Relaxed structures: Zr4CN3

Superlattices of Zr4CN3 and Hf4CN3 were built with (001) interfaces. Each has n planes of Zr and then n of Hf, and n was varied. Indices refer to the conventional cell of the ordered crystal (C2/m). On the cubic axes of the simpler crystal in which C and N aren't told apart, (001) is of the type {311}. Each stands free: its atoms and lattice relaxed, so the two kinds of layer share one in-plane lattice. The two pure crystals are given unstrained, in the same structure.

Zr4CN3 (C2/m), relaxed in r2SCAN (VASP):
{"group": "C2/m", "cell": {"a": 10.841, "b": 3.266, "c": 5.657, "beta": 99.98}, "sites": [["C", "2d", 0, 0.5, 0.5], ["N", "2a", 0, 0, 0], ["N", "4i", 0.2486, 0, 0.7525], ["Zr", "4i", 0.1232, 0.5, 0.8722], ["Zr", "4i", 0.1238, 0, 0.3762]]}

Zr4CN3 (C2/m), relaxed in PBE (SIESTA):
{"group": "C2/m", "cell": {"a": 10.874, "b": 3.277, "c": 5.675, "beta": 99.99}, "sites": [["C", "2d", 0, 0.5, 0.5], ["N", "2a", 0, 0, 0], ["N", "4i", 0.2486, 0, 0.7521], ["Zr", "4i", 0.1233, 0.5, 0.8724], ["Zr", "4i", 0.1237, 0, 0.3762]]}

Hf2Zr2CN3 (C2/m), 2 + 2 superlattice, relaxed in PBE (SIESTA) (doubtful: the cells may differ in a second way, such as a distortion that only some of them made, so their differences needn't come from the stated change):
{"group": "C2/m", "cell": {"a": 10.811, "b": 3.258, "c": 5.648, "beta": 100.04}, "sites": [["C", "2d", 0, 0.5, 0.5], ["Hf", "4i", 0.1231, 0, 0.376], ["N", "2a", 0, 0, 0], ["N", "4i", 0.2494, 0.5, 0.2556], ["Zr", "4i", 0.1236, 0.5, 0.873]]}

Hf2Zr2CN3 (Cm), 4 + 4 superlattice, relaxed in PBEsol (VASP):
{"group": "Cm", "cell": {"a": 10.685, "b": 3.216, "c": 11.165, "beta": 100.03}, "sites": [["C", "2a", 0.0002, 0.5, 0.2521], ["C", "2a", 0.4997, 0, 0.7479], ["Hf", "2a", 0.1227, 0, 0.1885], ["Hf", "2a", 0.1236, 0.5, 0.4362], ["Hf", "2a", 0.3757, 0.5, 0.312], ["Hf", "2a", 0.3778, 0, 0.563], ["N", "2a", 0.001, 0, 0.0025], ["N", "2a", 0.2485, 0.5, 0.129], ["N", "2a", 0.2487, 0, 0.8759], ["N", "2a", 0.2488, 0, 0.3761], ["N", "2a", 0.2539, 0.5, 0.6189], ["N", "2a", 0.4992, 0.5, 0.4976], ["Zr", "2a", 0.1232, 0.5, 0.9366], ["Zr", "2a", 0.1254, 0, 0.6873], ["Zr", "2a", 0.3755, 0, 0.0641], ["Zr", "2a", 0.3762, 0.5, 0.8121]]}

Hf2Zr2CN3 (Cm), 4 + 4 superlattice, relaxed in PBE (SIESTA):
{"group": "Cm", "cell": {"a": 10.819, "b": 3.255, "c": 11.303, "beta": 100.02}, "sites": [["C", "2a", 0.0002, 0.5, 0.2518], ["C", "2a", 0.4997, 0, 0.7482], ["Hf", "2a", 0.122, 0, 0.1882], ["Hf", "2a", 0.1234, 0.5, 0.4358], ["Hf", "2a", 0.3763, 0.5, 0.3114], ["Hf", "2a", 0.378, 0, 0.5642], ["N", "2a", 0.0009, 0, 0.0022], ["N", "2a", 0.2487, 0.5, 0.1284], ["N", "2a", 0.2488, 0, 0.876], ["N", "2a", 0.249, 0, 0.3762], ["N", "2a", 0.2536, 0.5, 0.6193], ["N", "2a", 0.4993, 0.5, 0.4979], ["Zr", "2a", 0.1229, 0.5, 0.9359], ["Zr", "2a", 0.1248, 0, 0.6882], ["Zr", "2a", 0.3757, 0, 0.0641], ["Zr", "2a", 0.3769, 0.5, 0.8122]]}

Hf4CN3 (C2/m), relaxed in PBE (SIESTA):
{"group": "C2/m", "cell": {"a": 10.754, "b": 3.242, "c": 5.616, "beta": 99.98}, "sites": [["C", "2d", 0, 0.5, 0.5], ["Hf", "4i", 0.123, 0.5, 0.8713], ["Hf", "4i", 0.1231, 0, 0.3769], ["N", "2a", 0, 0, 0], ["N", "4i", 0.2491, 0, 0.7529]]}
